Relaxed structures: PdCu

One point defect at a time was put into PdCu: Cu vacancy; Pd-on-Cu antisite. The perfect cell has 32 atoms. Its lattice was held, and the atoms relaxed.

A neutral Cu vacancy in PdCu (Pm-3m), 32-atom cell, relaxed in r2SCAN (VASP):
{"group": "Fm-3m", "cell": {"a": 11.936}, "sites": [["Cu", "4b", 0, 0, 0.5], ["Cu", "8c", 0.25, 0.25, 0.25], ["Cu", "24d", 0, 0.25, 0.25], ["Cu", "24e", 0, 0, 0.2521], ["Pd", "32f", 0.1224, 0.1224, 0.1224], ["Pd", "32f", 0.1255, 0.1255, 0.3745]]}

A neutral Cu vacancy in PdCu (Pm-3m), 32-atom cell, relaxed in PBE (VASP):
{"group": "Fm-3m", "cell": {"a": 12.062}, "sites": [["Cu", "4b", 0, 0, 0.5], ["Cu", "8c", 0.25, 0.25, 0.25], ["Cu", "24d", 0, 0.25, 0.25], ["Cu", "24e", 0, 0, 0.2521], ["Pd", "32f", 0.1223, 0.1223, 0.1223], ["Pd", "32f", 0.1255, 0.1255, 0.3745]]}

A neutral Pd-on-Cu antisite in PdCu (Pm-3m), 32-atom cell, relaxed in r2SCAN (VASP):
{"group": "Fm-3m", "cell": {"a": 11.936}, "sites": [["Cu", "4b", 0, 0, 0.5], ["Cu", "8c", 0.25, 0.25, 0.25], ["Cu", "24d", 0, 0.25, 0.25], ["Cu", "24e", 0, 0, 0.2481], ["Pd", "4a", 0, 0, 0], ["Pd", "32f", 0.1245, 0.1245, 0.3755], ["Pd", "32f", 0.1279, 0.1279, 0.1279]]}

A neutral Pd-on-Cu antisite in PdCu (Pm-3m), 32-atom cell, relaxed in PBE (VASP):
{"group": "Fm-3m", "cell": {"a": 12.062}, "sites": [["Cu", "4b", 0, 0, 0.5], ["Cu", "8c", 0.25, 0.25, 0.25], ["Cu", "24d", 0, 0.25, 0.25], ["Cu", "24e", 0, 0, 0.2482], ["Pd", "4a", 0, 0, 0], ["Pd", "32f", 0.1246, 0.1246, 0.3754], ["Pd", "32f", 0.1277, 0.1277, 0.1277]]}
